Relaxed structures: La2CoTiO6

In La2CoTiO6, every Ti atom was replaced by Zr or Sn. Each began in the structure of La2CoTiO6, and the atoms and the lattice relaxed within its symmetry.

La2CoZrO6 (Fm-3m), held on the lattice of La2CoTiO6, spin-polarized, relaxed in PBE:
{"group": "Fm-3m", "cell": {"a": 7.867}, "sites": [["Co", "4b", 0, 0, 0.5], ["La", "8c", 0.25, 0.25, 0.25], ["O", "24e", 0, 0, 0.2572], ["Zr", "4a", 0, 0, 0]]}
